Relaxed structures: Ti2Mo6CN3

One point defect at a time was put into Ti2Mo6CN3: N vacancy (next to 6 Mo); Mo vacancy (next to 3 N). The perfect cell has 36 atoms. Its lattice was held, and the atoms relaxed.

A neutral N vacancy (next to 6 Mo) in Ti2Mo6CN3 (C2), 36-atom cell, relaxed in r2SCAN:
35
Lattice="-3.0034 -3.9712 -6.0317 -3.0034 3.9712 -6.0317 6.0068 0 -6.0317" pbc="T T T"
C 0 0.012 -15.079
N 1.506 -1.979 -13.573
Mo -1.451 -0.099 -13.562
Mo 1.479 0.101 -13.537
Mo -0.023 -1.832 -12.068
Mo -0.026 1.83 -12.057
Mo 1.525 -3.87 -10.59
N -1.494 -2.012 -10.555
Mo -4.556 -0.099 -10.565
Mo 1.478 -0.09 -10.571
Mo -1.452 0.09 -10.555
N 1.497 1.993 -10.554
Ti -3.007 -1.861 -9.069
Ti -3.006 1.86 -9.056
Ti 0.003 -2.111 -9.039
Ti 3.003 -1.871 -9.048
C -0.004 -0.007 -9.046
Ti 3.003 1.868 -9.048
Ti 0.004 2.11 -9.026
Mo -1.551 -3.881 -7.54
N 1.507 -1.964 -7.541
Mo -1.458 -0.146 -7.518
Mo 4.529 -0.09 -7.524
Mo 1.464 0.155 -7.527
N -1.509 1.96 -7.54
Mo 0 -2.166 -6.032
Mo -2.978 -2.141 -6.038
N -2.975 -0.001 -6.029
N 2.975 -0.001 -6.035
Mo -2.98 2.139 -6.027
Mo 0 2.151 -6.032
N -1.507 -1.964 -4.522
Mo 1.458 -0.146 -4.546
Mo -1.464 0.155 -4.537
C 0.004 -0.007 -3.017

A neutral N vacancy (next to 6 Mo) in Ti2Mo6CN3 (C2), 36-atom cell, relaxed in PBEsol:
35
Lattice="-2.9812 -3.9604 -5.9879 -2.9812 3.9604 -5.9879 5.9623 0 -5.9879" pbc="T T T"
C 0 0.01 -14.97
N 1.494 -1.976 -13.48
Mo -1.451 -0.082 -13.454
Mo 1.464 0.08 -13.439
Mo -0.019 -1.857 -11.981
Mo -0.023 1.853 -11.968
Mo 1.517 -3.881 -10.512
N -1.486 -1.996 -10.475
Mo -4.511 -0.082 -10.498
Mo 1.466 -0.074 -10.496
Mo -1.457 0.077 -10.491
N 1.487 1.984 -10.471
Ti 0.002 -2.09 -8.979
Ti -2.985 -1.875 -9
Ti 2.981 -1.88 -8.982
C -0.012 -0.006 -8.991
Ti -2.983 1.871 -8.985
Ti 2.981 1.882 -8.982
Ti 0.004 2.085 -8.963
Mo -1.524 -3.884 -7.473
N 1.495 -1.966 -7.491
Mo -1.447 -0.111 -7.46
Mo 4.497 -0.074 -7.468
Mo 1.446 0.119 -7.467
N -1.495 1.964 -7.489
Mo -2.958 -2.107 -5.996
Mo 0 -2.087 -5.988
N -2.96 -0.001 -5.982
N 2.96 -0.001 -5.993
Mo -2.962 2.103 -5.983
Mo 0 2.084 -5.988
N -1.495 -1.966 -4.485
Mo 1.447 -0.111 -4.516
Mo -1.446 0.119 -4.508
C 0.012 -0.006 -2.985

A neutral Mo vacancy (next to 3 N) in Ti2Mo6CN3 (C2), 36-atom cell, relaxed in r2SCAN:
35
Lattice="-3.0034 -3.9712 -6.0317 -3.0034 3.9712 -6.0317 6.0068 0 -6.0317" pbc="T T T"
C 0 -0.036 -15.079
N 1.508 -1.979 -13.57
Mo 1.454 0.125 -13.558
Mo -1.486 -0.016 -13.519
Mo 0.023 -1.879 -12.062
N -3.003 0.041 -12.063
Mo 0.034 1.853 -12.115
Mo 2.981 2.092 -12.065
Mo 2.969 -2.118 -12.012
Mo 1.549 -3.846 -10.569
Mo 1.459 -0.105 -10.576
Mo -4.521 -0.016 -10.607
Mo -1.478 0.025 -10.623
N 1.496 1.992 -10.557
N -1.507 -1.989 -10.524
C -0.011 -0.004 -9.058
Ti -3.028 1.898 -9.092
Ti -0.011 2.077 -9.065
Ti 0.025 -2.073 -9.003
Ti -2.992 -1.894 -9.03
Ti 3.003 -1.914 -9.048
Ti 3.003 1.826 -9.048
N 1.523 -1.975 -7.562
Mo -1.516 -0.027 -7.572
N -1.496 1.982 -7.571
Mo -1.525 -3.946 -7.472
Mo 4.548 -0.105 -7.519
Mo 1.447 0.079 -7.508
N -2.975 -0.021 -6.038
N 2.975 -0.021 -6.025
Mo 0 1.875 -6.032
Mo -1.447 0.079 -4.556
N -1.523 -1.975 -4.501
Mo 1.516 -0.027 -4.491
C 0.011 -0.004 -3.005

A neutral Mo vacancy (next to 3 N) in Ti2Mo6CN3 (C2), 36-atom cell, relaxed in PBEsol:
35
Lattice="-2.9812 -3.9604 -5.9879 -2.9812 3.9604 -5.9879 5.9623 0 -5.9879" pbc="T T T"
C 0 -0.034 -14.97
N 1.498 -1.975 -13.473
Mo 1.45 0.101 -13.46
Mo -4.489 0.017 -13.406
Mo -1.477 -0.008 -13.425
Mo 0.02 -1.892 -11.975
N -2.981 0.073 -11.976
Mo 0.033 1.869 -12.021
Mo 2.961 2.068 -11.977
Mo 2.948 -2.091 -11.931
Mo 1.531 -3.86 -10.492
N -1.491 -1.989 -10.451
Mo 1.457 -0.086 -10.491
Mo -4.485 -0.008 -10.527
Mo -1.474 0.017 -10.545
N 1.483 1.986 -10.479
Ti -2.972 -1.898 -8.969
Ti 2.981 -1.924 -8.982
C -0.014 -0.003 -8.992
Ti 2.981 1.844 -8.982
Ti -3.004 1.903 -9.015
Ti -0.009 2.062 -8.995
Ti 0.023 -2.058 -8.949
N 1.502 -1.979 -7.502
Mo 4.506 -0.086 -7.473
Mo -1.489 -0.023 -7.498
Mo 1.44 0.044 -7.455
N -1.49 1.972 -7.513
N -2.959 -0.017 -5.992
N 2.959 -0.017 -5.984
Mo 0 1.912 -5.988
N -1.502 -1.979 -4.474
Mo -1.44 0.044 -4.521
Mo 1.489 -0.023 -4.478
C 0.014 -0.003 -2.983
